Relaxed structures: HfZrO4

In HfZrO4, every O atom was replaced by S or Se. Each began in the structure of HfZrO4, and the atoms and the lattice relaxed within its symmetry.

HfZrS4 (Pmmn), unstable to distortion according to a learned potential, relaxed in PBEsol (VASP):
{"group": "Pmmn", "origin": 2, "cell": {"a": 4.347, "b": 4.347, "c": 12.6}, "sites": [["Hf", "2a", 0.25, 0.25, 0.3754], ["S", "2b", 0.25, 0.75, 0.0227], ["S", "2b", 0.25, 0.75, 0.2747], ["S", "2b", 0.25, 0.75, 0.5236], ["S", "2b", 0.25, 0.75, 0.7717], ["Zr", "2a", 0.25, 0.25, 0.8746]]}

HfZrSe4 (Pmmn), unstable to distortion according to a learned potential, relaxed in PBEsol (VASP):
{"group": "Pmmn", "origin": 2, "cell": {"a": 4.572, "b": 4.573, "c": 13.251}, "sites": [["Hf", "2a", 0.25, 0.25, 0.3752], ["Se", "2b", 0.25, 0.75, 0.0218], ["Se", "2b", 0.25, 0.75, 0.2736], ["Se", "2b", 0.25, 0.75, 0.5228], ["Se", "2b", 0.25, 0.75, 0.7711], ["Zr", "2a", 0.25, 0.25, 0.8747]]}
